Relaxed structures from a DFT study of Si on O's site in YOF (R-3m)

They can include metastable forms and reference structures, such as a clean host or a free molecule. Learned potentials proposed many of the starting structures, and made any amorphous part.

A periodic cell (F22O21SiY22), relaxed in r2SCAN:
66
Lattice="7.5924 -6.5752 0 -7.5924 -2.1917 6.2998 -1.8981 -7.6711 -6.2998" pbc="T T T"
Y 1.827 -9.786 -4.58
Y 3.661 -12.971 -4.471
O -0.063 -11.04 -4.093
O 3.756 -10.816 -3.966
Si -1.929 -8.106 -3.887
O 1.93 -7.586 -3.949
O -1.932 -9.543 -2.59
O -0.008 -13.106 -2.29
O -5.669 -9.794 -2.288
O 1.777 -9.809 -2.35
O 5.706 -9.836 -2.292
O -3.909 -6.413 -2.172
O 0.034 -6.443 -2.186
Y -0.055 -10.87 -1.827
Y 0.039 -4.319 -1.817
Y -3.821 -10.907 -1.725
Y 3.724 -10.837 -1.703
Y -5.709 -7.607 -1.722
Y 1.86 -7.618 -1.714
Y 5.688 -7.65 -1.736
Y -1.925 -7.396 -1.465
F -5.596 -12.076 -0.817
F -1.913 -11.848 -0.767
F 1.795 -11.926 -0.675
F -3.7 -8.75 -0.664
F 3.576 -8.769 -0.735
F -0.102 -8.729 -0.669
F -7.591 -8.646 -0.677
F 2.014 -5.464 -0.662
F 0.188 -2.267 -0.709
F -2.009 -5.354 -0.602
F -1.996 -1.77 0.388
F -7.191 -10.798 0.457
F -0.006 -4.729 0.542
F -5.605 -7.617 0.632
F -1.939 -14.206 0.728
F -3.847 -10.922 0.68
F -0.026 -10.903 0.698
F 1.847 -7.67 0.704
F -3.835 -4.358 0.714
F 3.789 -4.276 0.694
F -1.885 -7.656 0.816
Y -0.144 -2.705 1.458
Y -1.907 -12.016 1.743
Y 3.818 -8.767 1.74
Y -7.463 -8.696 1.737
Y 1.898 -5.554 1.739
Y -5.675 -5.429 1.703
Y -3.787 -8.771 1.773
Y 0.019 -8.791 1.773
Y -1.934 -5.594 1.853
O -7.57 -6.513 2.245
O -1.9 -9.856 2.288
O 1.919 -9.831 2.292
O -3.815 -6.588 2.319
O 3.797 -6.562 2.256
O 0.016 -6.613 2.368
O -1.96 -3.47 2.385
O -3.768 -8.766 4.022
O -5.649 -5.465 3.969
O 0.01 -8.785 4.051
O -1.856 -5.564 4.094
Y -3.79 -6.585 4.6
Y 0.026 -6.597 4.618
Y -5.643 -3.271 4.555
F -1.93 -7.803 5.773

A periodic cell (F44O43SiY44, charge -2), relaxed in r2SCAN:
132
Lattice="-1.8981 -1.0959 12.5995 -11.3886 2.1917 -6.2998 3.7962 -10.9587 -6.2998" pbc="T T T"
Si -7.595 -8.75 -10.878
O -7.599 -4.385 -8.57
O -5.586 -7.591 -8.531
Y -7.588 -8.77 -8.164
Y -3.796 -8.782 -8.041
Y -5.671 -5.446 -7.977
F -1.921 -9.883 -6.99
F -7.594 -6.596 -6.994
F -9.47 -3.311 -6.997
F -3.737 -6.541 -6.929
F -9.411 0.268 -5.907
F -7.596 -8.79 -5.566
F -3.823 -8.766 -5.622
F -0.177 -8.707 -5.64
F -9.495 -5.523 -5.623
F -5.708 -5.492 -5.602
F -1.876 -5.464 -5.585
F -7.577 -2.24 -5.621
Y -7.6 -6.634 -4.569
Y -3.811 -6.58 -4.564
Y -0.021 -6.538 -4.556
Y -9.457 -3.37 -4.551
Y -5.715 -3.304 -4.563
Y -7.602 -0.029 -4.564
Y -1.988 -9.854 -4.548
Y 1.542 -9.782 -4.519
O -5.689 -7.687 -4.017
O -1.932 -7.65 -3.99
O 1.874 -7.618 -4.047
O -7.596 -4.456 -4.016
O -3.819 -4.398 -4.027
O -5.684 -1.113 -4.012
O -9.371 -1.262 -3.899
O -5.681 -9.903 -2.346
O -7.595 -6.634 -2.281
O -3.817 -6.589 -2.29
O -0.013 -6.579 -2.295
O -9.486 -3.334 -2.287
O -5.758 -3.313 -2.341
O -1.948 -3.301 -2.33
O -7.574 -0.002 -2.282
O -3.794 0.007 -2.28
O -1.958 -9.825 -2.25
O 1.774 -9.821 -2.234
O -11.363 -0.123 -2.243
Y -3.836 -4.399 -1.756
Y -9.51 -7.679 -1.676
Y -5.691 -7.707 -1.744
Y -1.918 -7.666 -1.725
Y 1.903 -7.674 -1.741
Y -7.614 -4.431 -1.729
Y -0.027 -4.39 -1.735
Y -9.464 -1.133 -1.697
Y -5.696 -1.116 -1.735
Y -1.902 -1.103 -1.69
F -3.935 -2.35 -0.766
F -3.834 -8.789 -0.673
F -1.925 -5.477 -0.699
F -9.59 -5.354 -0.729
F -5.712 -5.447 -0.708
F -7.589 -2.214 -0.683
F -9.493 1.09 -0.702
F -7.297 -8.962 -0.603
F -0.065 -8.74 -0.639
F -0.26 -2.335 -0.643
F -8.765 -7.199 0.397
F -2.639 -0.773 0.4
F 0.036 -4.558 0.647
F -0.009 -10.966 0.708
F -1.933 -7.665 0.694
F -5.561 -7.529 0.661
F -7.591 -4.374 0.676
F -3.793 -4.425 0.688
F -9.492 -1.108 0.704
F -5.717 -1.097 0.664
Y -3.759 -8.777 1.741
Y 0.009 -8.776 1.748
Y -9.463 -5.493 1.745
Y -1.916 -5.508 1.744
Y -11.394 -2.203 1.748
Y -7.584 -2.209 1.733
Y -3.793 -2.16 1.742
Y -9.522 1.074 1.717
Y -7.338 -8.503 1.78
Y -5.636 -5.414 1.767
Y 0.108 -2.532 1.768
O -5.629 -9.883 2.246
O -1.933 -3.329 2.246
O -1.887 -9.869 2.3
O 1.889 -9.882 2.305
O -3.779 -6.582 2.339
O -0.008 -6.596 2.298
O -9.491 -3.288 2.297
O -5.673 -3.266 2.288
O -11.406 -0.024 2.301
O -7.612 -0.023 2.277
O -7.493 -6.387 2.431
O -4.008 -0.014 2.417
O -3.794 -8.767 4.017
O -0.003 -8.751 3.985
O -1.898 -5.463 4.014
O -11.406 -2.205 4.027
O -7.551 -2.227 3.972
O -3.78 -2.204 4.034
O -5.619 -5.437 4.068
Y -1.9 -9.854 4.566
Y -3.779 -6.569 4.593
Y -0.005 -6.567 4.567
Y -9.487 -3.291 4.563
Y -5.667 -3.278 4.578
Y -1.888 -3.277 4.568
Y -11.393 -0.01 4.612
Y -7.595 -0.018 4.555
Y -3.833 0.001 4.622
F -1.887 -7.658 5.616
F -7.578 -4.371 5.627
F -9.293 -1.149 5.553
F -5.699 -1.111 5.628
F -1.891 -1.092 5.618
F -0.01 -10.688 5.664
F -3.764 -4.377 5.656
F 0.01 -4.431 5.66
F -0.039 -6.561 7.026
F -5.689 -3.289 6.995
F -1.893 -3.284 6.993
F -7.539 -0.001 6.998
Y -3.814 -4.37 8.041
Y -1.891 -1.104 8.046
Y -5.696 -1.106 8.055
O -1.916 -5.462 8.605
O -3.793 -2.186 8.599
O -1.895 -1.104 10.343

A periodic cell (F44O43SiY44), relaxed in r2SCAN:
132
Lattice="-1.8981 -1.0959 12.5995 -11.3886 2.1917 -6.2998 3.7962 -10.9587 -6.2998" pbc="T T T"
Si -7.971 -7.905 -9.915
O -7.613 -4.442 -8.583
O -5.467 -7.743 -8.362
Y -3.663 -8.803 -8.014
Y -5.685 -5.551 -8.025
Y -7.33 -8.907 -7.673
F -1.905 -9.942 -6.986
F -9.492 -3.331 -7.005
F -7.658 -6.686 -6.929
F -3.66 -6.551 -6.916
F -0.293 -8.587 -5.791
F -3.819 -8.773 -5.587
F -9.494 -5.479 -5.637
F -5.703 -5.527 -5.617
F -1.869 -5.433 -5.594
F -7.597 -2.203 -5.612
F -9.561 1.158 -5.512
F -7.547 -8.809 -5.427
Y 1.315 -9.805 -4.914
Y -3.805 -6.57 -4.556
Y -0.06 -6.497 -4.576
Y -9.492 -3.285 -4.598
Y -5.704 -3.296 -4.567
Y -7.595 -0.002 -4.555
Y -2.069 -9.869 -4.538
Y -7.582 -6.563 -4.541
O 1.73 -7.682 -4.125
O -5.674 -7.684 -3.972
O -1.932 -7.671 -3.984
O -7.594 -4.392 -4.016
O -3.802 -4.383 -4.008
O -9.504 -1.083 -4.022
O -5.689 -1.11 -4.017
O 1.944 -10.038 -2.548
O -5.667 -9.895 -2.262
O -1.936 -9.869 -2.257
O -7.582 -6.574 -2.287
O -3.79 -6.566 -2.27
O 0.003 -6.576 -2.288
O -9.484 -3.275 -2.347
O -5.71 -3.3 -2.298
O -1.906 -3.284 -2.28
O -7.584 -0.036 -2.302
O -3.795 0.013 -2.303
O -11.337 -0.004 -2.237
Y 1.923 -7.745 -1.843
Y -9.472 -7.648 -1.769
Y -5.683 -7.676 -1.719
Y -1.901 -7.668 -1.74
Y -7.609 -4.387 -1.727
Y -3.81 -4.387 -1.735
Y 0.003 -4.39 -1.71
Y -9.459 -1.148 -1.742
Y -5.695 -1.119 -1.738
Y -1.907 -1.115 -1.747
F 0.116 -8.852 -0.789
F -9.553 -5.359 -0.758
F -7.476 -8.852 -0.717
F -3.803 -8.763 -0.669
F -5.687 -5.471 -0.676
F -1.902 -5.468 -0.679
F -7.628 -2.236 -0.684
F -3.832 -2.203 -0.707
F -0.027 -2.16 -0.641
F -9.376 0.948 -0.556
F -9.048 -7.403 0.402
F -1.831 -7.686 0.632
F -2.054 -1.035 0.631
F 0 -10.982 0.664
F -5.657 -7.643 0.695
F -7.605 -4.429 0.699
F -3.784 -4.357 0.694
F 0.007 -4.364 0.679
F -9.508 -1.173 0.75
F -5.773 -1.157 0.662
Y -3.76 -8.753 1.699
Y 0.035 -8.753 1.687
Y -9.492 -5.632 1.745
Y -1.873 -5.447 1.724
Y -3.842 -2.227 1.73
Y -7.459 -8.686 1.757
Y -5.663 -5.469 1.752
Y -7.632 -2.258 1.756
Y -11.374 -2.231 1.762
Y -0.004 -2.141 1.792
Y -9.494 1.047 1.831
O -1.879 -9.865 2.227
O -5.616 -9.868 2.282
O 1.906 -9.864 2.257
O -3.752 -6.568 2.272
O -0.002 -6.563 2.265
O -9.501 -3.371 2.322
O -5.707 -3.302 2.318
O -1.883 -3.232 2.285
O -7.628 -0.058 2.33
O -11.402 -0.032 2.346
O -4.025 -0.04 2.275
O -7.467 -6.548 2.363
O 0.009 -8.751 3.943
O -3.748 -8.744 3.975
O -5.655 -5.484 4.045
O -1.883 -5.419 3.981
O -11.388 -2.213 4.045
O -7.612 -2.231 4.045
O -3.786 -2.2 4.012
Y -1.891 -9.822 4.451
Y 0.007 -6.553 4.546
Y -3.819 -0.045 4.545
Y -3.765 -6.552 4.559
Y -9.506 -3.345 4.571
Y -5.701 -3.32 4.588
Y -1.881 -3.271 4.577
Y -11.399 -0.012 4.605
Y -7.602 -0.043 4.61
F -0.027 -10.856 5.546
F -1.866 -7.594 5.551
F -7.603 -4.435 5.622
F -3.765 -4.363 5.629
F 0.014 -4.393 5.614
F -5.672 -1.123 5.602
F -9.537 -1.092 5.661
F -1.847 -1.046 5.656
F -0.03 -6.559 7.003
F -5.697 -3.3 6.982
F -1.879 -3.271 6.988
F -7.571 -0.028 6.967
Y -3.798 -4.378 8.04
Y -5.698 -1.111 8.02
Y -1.911 -1.117 8.071
O -1.911 -5.446 8.622
O -3.805 -2.198 8.592
O -1.917 -1.086 10.329

A periodic cell (F44O43SiY44, charge +2), relaxed in r2SCAN:
132
Lattice="-1.8981 -1.0959 12.5995 -11.3886 2.1917 -6.2998 3.7962 -10.9587 -6.2998" pbc="T T T"
Si -7.612 -7.264 -9.432
O -6.107 -7.803 -8.634
O -7.605 -4.235 -8.561
Y -3.776 -8.804 -8.034
Y -5.779 -5.43 -8.048
Y -7.596 -9.139 -7.542
F -3.959 -6.664 -7.129
F -1.962 -9.871 -7.029
F -9.509 -3.283 -6.973
F -7.586 -6.593 -6.824
F -0.109 -8.776 -5.713
F -1.987 -5.511 -5.679
F -3.787 -8.762 -5.612
F -9.508 -5.462 -5.613
F -5.669 -5.461 -5.611
F -7.598 -2.177 -5.605
F -9.657 1.175 -5.499
F -7.593 -8.831 -5.413
Y 1.711 -9.788 -4.834
Y -1.938 -9.861 -4.563
Y -3.809 -6.568 -4.576
Y -0.054 -6.543 -4.588
Y -9.481 -3.319 -4.574
Y -5.692 -3.283 -4.561
Y -7.605 -0.015 -4.556
Y -7.581 -6.543 -4.526
O 1.76 -7.694 -4.073
O -5.682 -7.678 -4.013
O -1.908 -7.68 -4.014
O -7.581 -4.377 -3.993
O -3.801 -4.379 -4.005
O -9.504 -1.118 -4.014
O -5.715 -1.084 -4.007
O 2.277 -9.992 -2.304
O -5.681 -9.877 -2.267
O -1.883 -9.883 -2.289
O -7.577 -6.572 -2.272
O -3.774 -6.572 -2.312
O 0.013 -6.575 -2.293
O -9.482 -3.299 -2.298
O -5.677 -3.271 -2.274
O -1.902 -3.287 -2.289
O -11.394 -0.011 -2.313
O -7.618 -0.003 -2.305
O -3.816 0.003 -2.299
Y -5.652 -7.654 -1.773
Y -1.873 -7.67 -1.755
Y -9.496 -7.633 -1.788
Y -0.012 -4.403 -1.75
Y 1.966 -7.624 -1.75
Y -7.579 -4.386 -1.71
Y -3.789 -4.386 -1.736
Y -9.459 -1.176 -1.736
Y -5.691 -1.099 -1.732
Y -1.919 -1.117 -1.742
F -7.543 -8.788 -0.755
F 0.135 -8.837 -0.805
F -3.765 -8.77 -0.701
F -5.674 -5.47 -0.695
F -1.901 -5.489 -0.682
F -9.5 -5.436 -0.709
F -7.588 -2.188 -0.676
F -0.008 -2.216 -0.669
F -3.744 -2.147 -0.637
F -9.427 1.054 -0.6
F -9.479 -7.62 0.486
F -5.623 -7.657 0.607
F -1.844 -7.704 0.642
F -0.006 -10.954 0.684
F -7.589 -4.398 0.703
F -3.787 -4.361 0.691
F -0.014 -4.391 0.695
F -9.504 -1.104 0.689
F -5.673 -1.075 0.7
F -1.766 -1.02 0.781
Y -7.43 -8.692 1.473
Y -3.775 -8.769 1.709
Y 0.011 -8.765 1.71
Y -1.902 -5.513 1.721
Y -5.662 -5.437 1.725
Y -0.012 -2.326 1.706
Y -11.393 -2.223 1.729
Y -7.612 -2.211 1.747
Y -3.806 -2.194 1.747
Y -9.497 -5.549 1.763
Y -9.458 1.057 1.826
O -7.476 -6.597 2.25
O -1.908 -9.861 2.261
O 1.896 -9.861 2.271
O -5.741 -9.812 2.304
O -3.792 -6.597 2.268
O -0.004 -6.575 2.293
O -9.495 -3.293 2.279
O -5.689 -3.263 2.302
O -1.907 -3.312 2.296
O -11.4 -0.028 2.317
O -7.584 -0.013 2.312
O -3.761 0.056 2.311
O -3.828 -8.785 3.988
O -0.015 -8.768 3.981
O -5.711 -5.47 4.007
O -1.93 -5.505 4.001
O -11.417 -2.198 4.001
O -7.604 -2.17 4.035
O -3.796 -2.182 4.007
Y -1.928 -9.849 4.504
Y -3.834 -6.588 4.543
Y -0.007 -6.589 4.567
Y -1.951 -3.368 4.567
Y -5.719 -3.295 4.577
Y -9.508 -3.227 4.579
Y -11.41 -0.024 4.551
Y -7.582 0.002 4.592
Y -3.826 -0.026 4.574
F -0.057 -10.958 5.547
F -1.921 -7.673 5.592
F -7.594 -4.38 5.621
F -3.808 -4.386 5.606
F -0.013 -4.371 5.583
F -5.678 -1.082 5.615
F -1.962 -1.158 5.703
F -9.577 -1.044 5.674
F -0.013 -6.583 6.984
F -5.702 -3.274 6.986
F -1.909 -3.303 6.995
F -7.627 0.002 6.996
Y -3.819 -4.388 8.031
Y -5.714 -1.101 8.032
Y -1.945 -1.127 8.12
O -1.937 -5.486 8.571
O -3.824 -2.2 8.61
O -1.918 -1.096 10.341

A periodic cell (F44O43SiY44, charge +4), relaxed in r2SCAN:
132
Lattice="-1.8981 -1.0959 12.5995 -11.3886 2.1917 -6.2998 3.7962 -10.9587 -6.2998" pbc="T T T"
Si -7.618 -8.678 -9.713
O -6.29 -7.937 -8.92
O -7.606 -4.401 -8.638
Y -3.727 -8.827 -8.055
Y -5.727 -5.388 -8.067
Y -7.6 -8.758 -7.206
F -4.107 -6.746 -7.196
F -1.951 -9.865 -7.022
F -9.477 -3.32 -7.027
F -7.589 -6.604 -6.863
F -0.109 -8.725 -5.701
F -2.028 -5.531 -5.723
F -3.819 -8.787 -5.621
F -9.484 -5.457 -5.618
F -5.714 -5.452 -5.618
F -7.643 -2.174 -5.6
F -9.552 1.127 -5.592
F -7.602 -8.772 -5.132
Y 1.689 -9.716 -4.838
Y -1.948 -9.851 -4.56
Y -3.824 -6.564 -4.569
Y -0.07 -6.532 -4.619
Y -9.488 -3.308 -4.552
Y -5.703 -3.269 -4.559
Y -7.616 -0.001 -4.584
Y -7.59 -6.482 -4.434
O 1.831 -7.653 -4.063
O -5.673 -7.651 -3.989
O -1.915 -7.664 -4.025
O -3.821 -4.378 -4.014
O -7.601 -4.339 -3.959
O -9.576 -1.104 -3.968
O -5.729 -1.079 -4.019
O -11.419 0.755 -2.664
O 2.458 -10.104 -2.605
O -1.9 -9.866 -2.27
O -3.777 -6.561 -2.308
O 0 -6.588 -2.311
O -5.689 -3.266 -2.28
O -1.914 -3.291 -2.303
O -7.604 0.007 -2.321
O -3.821 0.016 -2.304
O -5.687 -9.868 -2.242
O -7.583 -6.541 -2.237
O -9.49 -3.276 -2.242
Y -1.909 -7.658 -1.762
Y -9.509 -7.64 -1.75
Y -5.649 -7.64 -1.758
Y 1.902 -7.578 -1.782
Y -0.035 -4.409 -1.796
Y -7.571 -4.356 -1.686
Y -3.797 -4.377 -1.738
Y -9.389 -1.138 -1.724
Y -5.675 -1.098 -1.74
Y -1.951 -1.115 -1.745
F 0.285 -8.922 -0.869
F -7.576 -8.75 -0.751
F -3.776 -8.754 -0.686
F -9.518 -5.491 -0.673
F -1.912 -5.484 -0.688
F -5.665 -5.447 -0.67
F -3.786 -2.165 -0.668
F -0.014 -2.225 -0.735
F -7.588 -2.148 -0.68
F -9.54 1.099 -0.6
F -1.794 -7.712 0.608
F -5.626 -7.621 0.624
F 0.013 -4.443 0.616
F -0.006 -10.973 0.683
F -9.503 -7.69 0.673
F -7.596 -4.374 0.697
F -3.763 -4.335 0.716
F -9.491 -1.102 0.705
F -5.671 -1.07 0.707
F -1.876 -1.056 0.693
Y -7.412 -8.637 1.471
Y -0.011 -2.383 1.5
Y -3.761 -8.763 1.7
Y 0.016 -8.763 1.718
Y -1.895 -5.505 1.714
Y -9.497 -5.449 1.692
Y -5.656 -5.425 1.721
Y -11.41 -2.178 1.741
Y -3.8 -2.17 1.721
Y -7.598 -2.195 1.758
Y -9.437 1.053 1.869
O -1.904 -9.853 2.256
O -5.723 -9.791 2.296
O 1.872 -9.837 2.316
O -7.548 -6.588 2.276
O -3.777 -6.582 2.259
O 0 -6.561 2.288
O -9.504 -3.294 2.292
O -5.685 -3.266 2.297
O -1.838 -3.296 2.318
O -11.409 -0.031 2.326
O -7.576 -0.017 2.337
O -3.778 0.085 2.311
O -3.82 -8.766 3.998
O -0.02 -8.741 3.982
O -5.713 -5.476 4.009
O -1.924 -5.469 4.018
O -11.422 -2.215 3.987
O -7.615 -2.192 4.029
O -3.814 -2.174 3.99
Y -1.92 -9.84 4.495
Y -3.807 -6.579 4.531
Y -0.014 -6.584 4.539
Y -9.52 -3.27 4.559
Y -5.737 -3.287 4.569
Y -2.027 -3.329 4.564
Y -11.403 -0.023 4.556
Y -7.596 -0.007 4.611
Y -3.885 -0.044 4.558
F -0.019 -3.946 5.388
F -0.054 -10.918 5.546
F -1.906 -7.649 5.592
F -7.643 -4.402 5.581
F -3.814 -4.368 5.579
F -9.55 -1.103 5.625
F -5.689 -1.086 5.603
F -1.871 -1.078 5.709
F -0.008 -6.439 6.897
F -5.731 -3.283 6.956
F -1.94 -3.285 6.985
F -7.641 0.001 6.99
Y -3.848 -4.384 8.02
Y -5.727 -1.095 8.026
Y -1.987 -1.135 8.166
O -1.954 -5.489 8.543
O -3.855 -2.211 8.608
O -1.936 -1.1 10.36

A periodic cell (F44O43SiY44, charge -1, atomic moments summing to 0.6 μB), relaxed in r2SCAN:
132
Lattice="-1.8981 -1.0959 12.5995 -11.3886 2.1917 -6.2998 3.7962 -10.9587 -6.2998" pbc="T T T"
Si -7.607 -8.789 -10.788
O -5.586 -7.624 -8.569
O -7.571 -4.383 -8.607
Y -7.598 -8.732 -8.086
Y -5.683 -5.461 -8.056
Y -3.759 -8.771 -8.004
F -1.911 -9.897 -6.998
F -7.59 -6.574 -7.018
F -3.753 -6.553 -6.955
F -9.465 -3.264 -7.009
F 1.722 -9.993 -6.899
F -7.6 -8.753 -5.621
F -3.809 -8.764 -5.616
F -0.153 -8.655 -5.649
F -9.497 -5.488 -5.63
F -5.696 -5.469 -5.644
F -1.904 -5.438 -5.601
F -7.568 -2.215 -5.638
Y -5.722 -9.851 -4.582
Y -1.965 -9.853 -4.566
Y -7.596 -6.581 -4.592
Y -3.813 -6.549 -4.569
Y -0.061 -6.485 -4.555
Y -9.47 -3.325 -4.588
Y -5.704 -3.283 -4.601
Y -7.587 0.013 -4.594
Y 1.61 -9.578 -4.515
O -7.601 -4.395 -4.056
O -9.469 -1.136 -4.096
O -5.7 -7.661 -4.035
O -1.937 -7.641 -3.992
O -3.795 -4.361 -4.02
O -5.696 -1.094 -4.042
O 1.811 -7.482 -3.937
O -5.739 -3.294 -2.364
O -1.906 -9.857 -2.312
O -5.714 -9.834 -2.297
O 1.796 -9.769 -2.26
O -3.835 -6.557 -2.306
O -7.603 -6.549 -2.346
O -0.057 -6.527 -2.262
O -1.899 -3.264 -2.283
O -9.497 -3.248 -2.344
O -11.42 -0.07 -2.306
O -7.622 -0.003 -2.318
O -3.821 -0.015 -2.328
Y -5.714 -7.648 -1.759
Y -7.607 -4.366 -1.772
Y 0.001 -4.358 -1.751
Y -9.504 -1.075 -1.774
Y -5.726 -1.105 -1.773
Y -9.477 -7.658 -1.712
Y -1.928 -7.651 -1.733
Y 1.877 -7.611 -1.712
Y -3.821 -4.363 -1.744
Y -1.922 -1.08 -1.718
F -9.45 -5.342 -0.755
F -4.001 -2.221 -0.761
F -3.771 -8.781 -0.715
F -0.057 -8.732 -0.654
F -1.977 -5.487 -0.697
F -5.727 -5.447 -0.716
F -7.606 -2.187 -0.72
F -9.514 1.116 -0.717
F -7.618 -8.536 -0.634
F 0.235 -2.293 -0.632
F -1.985 -1.799 0.407
F -9.866 -7.359 0.501
F -5.525 -7.61 0.622
F -0.055 -4.582 0.622
F 0.004 -10.965 0.662
F -1.909 -7.677 0.701
F -3.813 -4.397 0.662
F -7.572 -4.345 0.669
F -9.49 -1.074 0.655
F -5.753 -1.075 0.688
Y 0.015 -8.782 1.742
Y -9.495 -5.464 1.716
Y -5.666 -5.426 1.722
Y -0.118 -2.582 1.727
Y -11.372 -2.176 1.716
Y -7.583 -2.185 1.704
Y -3.792 -2.191 1.719
Y -3.714 -8.775 1.752
Y -7.228 -8.653 1.756
Y -1.939 -5.567 1.762
O -7.551 -6.508 2.243
O -3.864 0.008 2.241
O -1.864 -9.877 2.29
O 1.893 -9.87 2.278
O -3.808 -6.59 2.323
O 0.005 -6.617 2.313
O -9.474 -3.271 2.258
O -5.675 -3.276 2.271
O -11.391 0.016 2.276
O -7.637 0.015 2.287
O -5.515 -9.859 2.383
O -2.02 -3.451 2.385
O -7.546 -2.199 3.949
O 0.001 -8.796 4.04
O -5.677 -5.464 4.003
O -11.36 -2.2 3.955
O -3.804 -2.163 4.012
O -3.733 -8.749 4.053
O -1.889 -5.527 4.05
Y -9.461 -3.285 4.523
Y -5.684 -3.273 4.545
Y -1.893 -9.88 4.572
Y -3.783 -6.578 4.59
Y 0.011 -6.578 4.577
Y -1.923 -3.302 4.597
Y -11.375 -0.009 4.579
Y -7.603 0.001 4.552
Y -3.812 0.01 4.559
F -9.38 -1.208 5.504
F -1.87 -7.643 5.648
F -7.571 -4.366 5.588
F -3.798 -4.37 5.626
F 0.004 -4.388 5.618
F -5.71 -1.086 5.608
F -1.883 -1.071 5.594
F -10.777 0.268 6.733
F 0.001 -6.54 6.983
F -5.689 -3.274 6.973
F -1.901 -3.266 6.985
F -7.582 0.01 6.963
Y -3.808 -4.348 8.039
Y -5.698 -1.101 8.019
Y -1.895 -1.091 8.034
O -1.911 -5.428 8.583
O -3.793 -2.174 8.58
O -1.901 -1.095 10.34

A periodic cell (F44O43SiY44, charge +1, atomic moments summing to 0.8 μB), relaxed in r2SCAN:
132
Lattice="-1.8981 -1.0959 12.5995 -11.3886 2.1917 -6.2998 3.7962 -10.9587 -6.2998" pbc="T T T"
Si -7.907 -7.362 -9.501
O -5.585 -7.814 -8.557
O -7.617 -4.324 -8.548
Y -5.767 -5.561 -8.063
Y -3.718 -8.801 -8.039
Y -7.416 -9.01 -7.63
F -1.912 -9.91 -7.008
F -3.784 -6.603 -6.989
F -9.525 -3.292 -6.972
F -7.62 -6.689 -6.823
F -0.181 -8.703 -5.73
F -3.808 -8.783 -5.601
F -9.495 -5.467 -5.623
F -5.699 -5.504 -5.616
F -1.925 -5.462 -5.631
F -7.598 -2.211 -5.608
F -9.656 1.174 -5.469
F -7.554 -8.832 -5.43
Y 1.529 -9.804 -4.877
Y -2.005 -9.87 -4.567
Y -3.812 -6.573 -4.572
Y -0.068 -6.515 -4.59
Y -9.483 -3.318 -4.569
Y -5.695 -3.305 -4.57
Y -7.584 -0.029 -4.559
Y -7.577 -6.563 -4.518
O 1.74 -7.66 -4.112
O -5.679 -7.687 -3.98
O -1.927 -7.673 -4.005
O -7.584 -4.393 -3.985
O -3.803 -4.388 -4.006
O -9.5 -1.125 -4.018
O -5.699 -1.114 -4.019
O 1.915 -9.905 -2.447
O -1.91 -9.873 -2.288
O -7.584 -6.586 -2.258
O -3.788 -6.57 -2.282
O -0.009 -6.56 -2.296
O -9.487 -3.306 -2.302
O -5.683 -3.292 -2.273
O -1.91 -3.285 -2.29
O -11.354 0.017 -2.314
O -7.595 -0.031 -2.308
O -3.809 -0.005 -2.317
O -5.684 -9.886 -2.25
Y -9.487 -7.648 -1.761
Y 1.902 -7.628 -1.753
Y -1.91 -1.113 -1.759
Y -5.673 -7.671 -1.73
Y -1.895 -7.669 -1.748
Y -7.589 -4.393 -1.705
Y -3.796 -4.392 -1.731
Y -0.013 -4.385 -1.735
Y -9.455 -1.165 -1.737
Y -5.691 -1.114 -1.737
F -7.53 -8.808 -0.679
F -3.781 -8.772 -0.687
F 0.066 -8.804 -0.745
F -5.685 -5.481 -0.677
F -1.899 -5.474 -0.677
F -9.513 -5.442 -0.699
F -7.61 -2.216 -0.684
F -0.017 -2.199 -0.666
F -3.749 -2.148 -0.644
F -9.392 0.973 -0.573
F -9.442 -7.643 0.509
F 0.012 -10.978 0.663
F -5.651 -7.665 0.672
F -1.86 -7.678 0.654
F -7.599 -4.406 0.702
F -3.796 -4.364 0.689
F -0.011 -4.371 0.701
F -9.504 -1.149 0.724
F -5.74 -1.13 0.676
F -1.802 -1.003 0.763
Y -3.757 -8.765 1.695
Y 0.021 -8.765 1.706
Y -7.433 -8.723 1.678
Y -5.676 -5.463 1.742
Y -1.898 -5.492 1.731
Y -0.007 -2.282 1.734
Y -11.382 -2.22 1.748
Y -3.832 -2.217 1.741
Y -9.514 -5.578 1.759
Y -7.626 -2.239 1.753
Y -9.476 1.049 1.834
O -5.635 -9.879 2.243
O -1.884 -9.87 2.242
O -3.899 -0.002 2.24
O 1.901 -9.864 2.272
O -7.513 -6.575 2.269
O -3.782 -6.58 2.276
O -0.004 -6.576 2.285
O -9.505 -3.334 2.305
O -5.7 -3.289 2.315
O -1.903 -3.285 2.291
O -11.399 -0.032 2.34
O -7.608 -0.042 2.324
O -3.784 -8.765 3.97
O -0.003 -8.765 3.98
O -5.711 -5.501 4.016
O -1.907 -5.467 4
O -11.404 -2.202 4.027
O -7.613 -2.202 4.043
O -3.79 -2.184 4.007
Y -1.917 -9.845 4.476
Y -3.827 -0.018 4.548
Y -3.815 -6.575 4.553
Y -0.007 -6.579 4.566
Y -9.503 -3.287 4.584
Y -5.72 -3.324 4.583
Y -1.915 -3.308 4.569
Y -11.407 -0.013 4.583
Y -7.589 -0.023 4.601
F -0.072 -10.943 5.525
F -1.907 -7.648 5.58
F -7.592 -4.415 5.626
F -3.795 -4.375 5.605
F -0.001 -4.362 5.59
F -5.673 -1.11 5.599
F -1.863 -1.07 5.642
F -9.57 -1.067 5.681
F -0.024 -6.555 6.978
F -5.694 -3.292 6.985
F -1.897 -3.274 6.978
F -7.574 -0.034 6.967
Y -3.812 -4.385 8.029
Y -5.701 -1.113 8.016
Y -1.916 -1.117 8.081
O -1.923 -5.456 8.592
O -3.802 -2.199 8.596
O -1.91 -1.091 10.332
